Relaxed structures: HfZrS4

In HfZrS4, every Zr atom was replaced by Mo, Sn or Pt. Each began in the structure of HfZrS4, and the atoms and the lattice relaxed within its symmetry.

HfMoS4 (C2/m), unstable to distortion according to a learned potential, relaxed in PBE+D3(BJ) (VASP):
{"group": "C2/m", "cell": {"a": 12.792, "b": 3.365, "c": 5.862, "beta": 116.6}, "sites": [["Hf", "2d", 0, 0.5, 0.5], ["Mo", "2a", 0, 0, 0], ["S", "4i", 0.1319, 0.5, 0.2865], ["S", "4i", 0.1344, 0, 0.8076]]}

HfPtS4 (C2/m), held on the lattice of HfZrS4, relaxed in PBE+D3(BJ) (VASP):
{"group": "C2/m", "cell": {"a": 13.069, "b": 3.616, "c": 6.263, "beta": 118.63}, "sites": [["Hf", "2d", 0, 0.5, 0.5], ["Pt", "2a", 0, 0, 0], ["S", "4i", 0.1165, 0.5, 0.9703], ["S", "4i", 0.1223, 0, 0.4425]]}
